Relaxed structures: Fe3Co

One point defect at a time was put into Fe3Co: Fe vacancy (site 2 of 3); Co vacancy. The perfect cell has 32 atoms. Its lattice was held, and the atoms relaxed.

Fe3Co (I4/mmm), spin-polarized, relaxed in r2SCAN:
{"group": "I4/mmm", "cell": {"a": 4.018, "c": 11.358}, "sites": [["Co", "4e", 0, 0, 0.3742], ["Fe", "4c", 0, 0.5, 0], ["Fe", "4d", 0, 0.5, 0.25], ["Fe", "4e", 0, 0, 0.1237]]}

Fe3Co (I4/mmm), spin-polarized, relaxed in r2SCAN+rVV10:
{"group": "I4/mmm", "cell": {"a": 4.005, "c": 11.317}, "sites": [["Co", "4e", 0, 0, 0.3742], ["Fe", "4c", 0, 0.5, 0], ["Fe", "4d", 0, 0.5, 0.25], ["Fe", "4e", 0, 0, 0.1238]]}

A neutral Fe vacancy (site 2 of 3) in Fe3Co (I4/mmm), 32-atom cell, spin-polarized, relaxed in r2SCAN:
{"group": "I-42m", "cell": {"a": 5.683, "c": 22.716}, "sites": [["Co", "8i", 0.2471, 0.2471, 0.9378], ["Co", "8i", 0.2492, 0.2492, 0.8123], ["Fe", "2a", 0, 0, 0], ["Fe", "4c", 0, 0.5, 0], ["Fe", "4d", 0, 0.5, 0.25], ["Fe", "4e", 0, 0, 0.1236], ["Fe", "4e", 0, 0, 0.25], ["Fe", "4e", 0, 0, 0.3738], ["Fe", "8h", 0, 0.5, 0.1238], ["Fe", "8i", 0.2332, 0.2332, 0.5591], ["Fe", "8i", 0.2493, 0.2493, 0.1861]]}

A neutral Fe vacancy (site 2 of 3) in Fe3Co (I4/mmm), 32-atom cell, spin-polarized, relaxed in PBEsol:
{"group": "I-42m", "cell": {"a": 5.605, "c": 22.419}, "sites": [["Co", "8i", 0.2491, 0.2491, 0.9382], ["Co", "8i", 0.2496, 0.2496, 0.8125], ["Fe", "2a", 0, 0, 0], ["Fe", "4c", 0, 0.5, 0], ["Fe", "4d", 0, 0.5, 0.25], ["Fe", "4e", 0, 0, 0.123], ["Fe", "4e", 0, 0, 0.25], ["Fe", "4e", 0, 0, 0.3745], ["Fe", "8h", 0, 0.5, 0.1238], ["Fe", "8i", 0.2376, 0.2376, 0.5597], ["Fe", "8i", 0.2492, 0.2492, 0.1865]]}

A neutral Fe vacancy (site 2 of 3) in Fe3Co (I4/mmm), 32-atom cell, spin-polarized, relaxed in r2SCAN+rVV10:
{"group": "I-42m", "cell": {"a": 5.664, "c": 22.634}, "sites": [["Co", "8i", 0.2474, 0.2474, 0.9379], ["Co", "8i", 0.2492, 0.2492, 0.8123], ["Fe", "2a", 0, 0, 0], ["Fe", "4c", 0, 0.5, 0], ["Fe", "4d", 0, 0.5, 0.25], ["Fe", "4e", 0, 0, 0.1235], ["Fe", "4e", 0, 0, 0.25], ["Fe", "4e", 0, 0, 0.3738], ["Fe", "8h", 0, 0.5, 0.1238], ["Fe", "8i", 0.2329, 0.2329, 0.559], ["Fe", "8i", 0.2492, 0.2492, 0.1862]]}

A neutral Co vacancy in Fe3Co (I4/mmm), 32-atom cell, spin-polarized, relaxed in r2SCAN:
{"group": "I4mm", "cell": {"a": 5.683, "c": 22.716}, "sites": [["Co", "2a", 0, 0, 0.0631], ["Co", "2a", 0, 0, 0.4357], ["Co", "2a", 0, 0, 0.9379], ["Co", "4b", 0, 0.5, 0.1863], ["Co", "4b", 0, 0.5, 0.3131], ["Fe", "2a", 0, 0, 0.1873], ["Fe", "2a", 0, 0, 0.3117], ["Fe", "2a", 0, 0, 0.6893], ["Fe", "2a", 0, 0, 0.8114], ["Fe", "4b", 0, 0.5, 0.0616], ["Fe", "4b", 0, 0.5, 0.4395], ["Fe", "8c", 0.2429, 0.2429, 0.6231], ["Fe", "8c", 0.2434, 0.2434, 0.5019], ["Fe", "8c", 0.2487, 0.2487, 0.8754], ["Fe", "8c", 0.2493, 0.2493, 0.2496]]}

A neutral Co vacancy in Fe3Co (I4/mmm), 32-atom cell, spin-polarized, relaxed in PBEsol:
{"group": "I4mm", "cell": {"a": 5.605, "c": 22.419}, "sites": [["Co", "2a", 0, 0, 0.0625], ["Co", "2a", 0, 0, 0.437], ["Co", "2a", 0, 0, 0.9396], ["Co", "4b", 0, 0.5, 0.1864], ["Co", "4b", 0, 0.5, 0.3125], ["Fe", "2a", 0, 0, 0.1857], ["Fe", "2a", 0, 0, 0.3125], ["Fe", "2a", 0, 0, 0.6882], ["Fe", "2a", 0, 0, 0.8123], ["Fe", "4b", 0, 0.5, 0.0624], ["Fe", "4b", 0, 0.5, 0.4386], ["Fe", "8c", 0.2436, 0.2436, 0.5018], ["Fe", "8c", 0.2438, 0.2438, 0.6232], ["Fe", "8c", 0.2491, 0.2491, 0.2495], ["Fe", "8c", 0.2491, 0.2491, 0.8755]]}

A neutral Co vacancy in Fe3Co (I4/mmm), 32-atom cell, spin-polarized, relaxed in r2SCAN+rVV10:
{"group": "I4mm", "cell": {"a": 5.664, "c": 22.634}, "sites": [["Co", "2a", 0, 0, 0.063], ["Co", "2a", 0, 0, 0.4357], ["Co", "2a", 0, 0, 0.9381], ["Co", "4b", 0, 0.5, 0.1863], ["Co", "4b", 0, 0.5, 0.3131], ["Fe", "2a", 0, 0, 0.1872], ["Fe", "2a", 0, 0, 0.3118], ["Fe", "2a", 0, 0, 0.6893], ["Fe", "2a", 0, 0, 0.8115], ["Fe", "4b", 0, 0.5, 0.0617], ["Fe", "4b", 0, 0.5, 0.4395], ["Fe", "8c", 0.2428, 0.2428, 0.623], ["Fe", "8c", 0.2432, 0.2432, 0.5019], ["Fe", "8c", 0.2487, 0.2487, 0.8754], ["Fe", "8c", 0.2493, 0.2493, 0.2496]]}
